Relaxed structures: MgZnSe2

Films of MgZnSe2 with (10-10) faces were cut to different thicknesses. Each has the bulk's composition, and bare surfaces. Indices refer to the conventional cell of the ordered crystal (P63mc). The in-plane lattice was held at the bulk's, and all atoms relaxed.

The (10-10) surface of MgZnSe2 (P63mc), 3.6 Å film, relaxed in PBE (VASP):
8
Lattice="4.1477 0 0 0 13.5609 0 0 0 15.3947" pbc="T T F"
Se 0 1.242 6.462
Se 2.074 10.927 6.727
Mg 2.074 13.452 6.834
Zn 0 9.977 7.557
Zn 0 3.196 7.838
Mg 2.074 6.671 8.561
Se 2.074 4.147 8.667
Se 0 8.023 8.932

The (10-10) surface of MgZnSe2 (P63mc), 7.2 Å film, relaxed in PBE (VASP):
16
Lattice="4.1477 0 0 0 13.5609 0 0 0 18.9867" pbc="T T F"
Se 0 0.875 6.009
Zn 0 3.062 6.865
Mg 2.074 0.206 7.326
Se 2.074 4.288 7.337
Se 2.074 11.277 8.174
Mg 2.074 6.302 8.965
Se 0 7.809 9.113
Zn 0 10.255 9.114
Se 2.074 1.029 9.874
Zn 2.074 3.475 9.873
Mg 0 13.082 10.022
Se 0 4.497 10.813
Se 0 11.068 11.649
Mg 0 6.986 11.661
Zn 2.074 9.842 12.122
Se 2.074 7.655 12.977

The (10-10) surface of MgZnSe2 (P63mc), 10.8 Å film, relaxed in PBE (VASP):
24
Lattice="4.1477 0 0 0 13.5609 0 0 0 22.5787" pbc="T T F"
Se 0 0.825 6.151
Zn 0 2.947 7.076
Mg 2.074 13.514 7.424
Se 2.074 4.172 7.68
Se 2.074 10.953 7.65
Mg 2.074 6.643 8.245
Zn 0 10.508 8.844
Se 0 7.822 8.941
Se 2.074 0.936 9.936
Zn 2.074 3.39 10.173
Mg 0 0.119 11.193
Se 0 4.281 11.242
Se 0 11.062 11.337
Mg 0 6.899 11.386
Zn 2.074 10.17 12.406
Se 2.074 7.716 12.643
Se 0 1.042 13.637
Zn 0 3.728 13.735
Mg 2.074 13.423 14.333
Se 2.074 4.173 14.929
Se 2.074 10.952 14.899
Mg 2.074 6.734 15.155
Zn 0 9.727 15.503
Se 0 7.605 16.428
